Relaxed structures: ZrTi4Co

Films of ZrTi4Co were cut with (110) or (101) faces. Each has the bulk's composition, and bare surfaces. Indices refer to the conventional cell of the ordered crystal (P4/mmm). The in-plane lattice was held at the bulk's, and all atoms relaxed.

The (110) surface of ZrTi4Co (P4/mmm), 8.4 Å film, spin-polarized, relaxed in r2SCAN (doubtful):
24
Lattice="11.3453 0 0 0 4.2214 0 0 0 19.2653" pbc="T T F"
Zr 0 2.111 6.358
Ti 2.223 0 6.576
Ti 9.123 0 6.576
Ti 4.234 2.111 6.562
Ti 7.111 2.111 6.562
Co 5.673 0 6.666
Zr 0 0 8.448
Ti 2.235 2.111 8.452
Ti 9.111 2.111 8.452
Ti 4.095 0 8.6
Ti 7.25 0 8.6
Co 5.673 2.111 8.566
Co 5.673 0 10.699
Ti 4.095 2.111 10.665
Ti 7.25 2.111 10.665
Ti 2.235 0 10.813
Ti 9.111 0 10.813
Zr 0 2.111 10.817
Co 5.673 2.111 12.599
Ti 4.234 0 12.703
Ti 7.111 0 12.703
Ti 2.223 2.111 12.689
Ti 9.123 2.111 12.689
Zr 0 0 12.907

The (110) surface of ZrTi4Co (P4/mmm), 8.4 Å film, spin-polarized, relaxed in PBEsol:
24
Lattice="11.115 0 0 0 4.1745 0 0 0 19.2653" pbc="T T F"
Zr 0 2.087 6.379
Ti 4.175 2.087 6.539
Ti 6.94 2.087 6.539
Ti 2.18 0 6.629
Ti 8.935 0 6.629
Co 5.557 0 6.766
Zr 0 0 8.461
Ti 2.209 2.087 8.451
Ti 8.906 2.087 8.451
Ti 4.018 0 8.602
Ti 7.097 0 8.602
Co 5.557 2.087 8.565
Co 5.557 0 10.7
Ti 4.018 2.087 10.663
Ti 7.097 2.087 10.663
Ti 2.209 0 10.814
Ti 8.906 0 10.814
Zr 0 2.087 10.804
Co 5.557 2.087 12.499
Ti 2.18 2.087 12.636
Ti 8.935 2.087 12.636
Ti 4.175 0 12.726
Ti 6.94 0 12.726
Zr 0 0 12.887

The (101) surface of ZrTi4Co (P4/mmm), 11.4 Å film, spin-polarized, relaxed in r2SCAN:
24
Lattice="11.7314 0 0 0 2.985 0 0 0 23.6592" pbc="T T F"
Ti 6.725 0 6.612
Ti 1.932 1.492 6.755
Zr 11.131 0 7.401
Co 5.21 1.492 7.673
Ti 8.277 1.492 8.381
Ti 3.286 0 8.562
Ti 6.167 0 9.416
Ti 1.043 1.492 9.453
Zr 10.2 0 10.26
Co 4.292 1.492 10.428
Ti 7.631 1.492 11.323
Ti 2.459 0 11.42
Ti 5.396 0 12.239
Ti 0.224 1.492 12.337
Co 3.563 1.492 13.231
Zr 9.387 0 13.399
Ti 1.688 0 14.244
Ti 6.812 1.492 14.207
Ti 4.569 0 15.097
Ti 11.31 1.492 15.278
Co 2.645 1.492 15.987
Zr 8.455 0 16.258
Ti 5.923 1.492 16.904
Ti 1.131 0 17.047

The (101) surface of ZrTi4Co (P4/mmm), 11.4 Å film, spin-polarized, relaxed in PBEsol:
24
Lattice="11.5003 0 0 0 2.9518 0 0 0 23.6592" pbc="T T F"
Ti 6.532 0 6.691
Ti 1.922 1.476 6.791
Zr 10.953 0 7.433
Co 5.167 1.476 7.777
Ti 8.146 1.476 8.416
Ti 3.241 0 8.586
Ti 6.1 0 9.493
Ti 1.035 1.476 9.48
Zr 9.993 0 10.255
Co 4.182 1.476 10.447
Ti 2.406 0 11.422
Ti 7.531 1.476 11.381
Ti 5.294 0 12.237
Ti 0.17 1.476 12.278
Co 3.518 1.476 13.213
Zr 9.208 0 13.404
Ti 1.6 0 14.166
Ti 6.665 1.476 14.179
Ti 4.46 0 15.073
Ti 11.055 1.476 15.243
Co 2.533 1.476 15.883
Zr 8.247 0 16.226
Ti 5.778 1.476 16.868
Ti 1.169 0 16.968
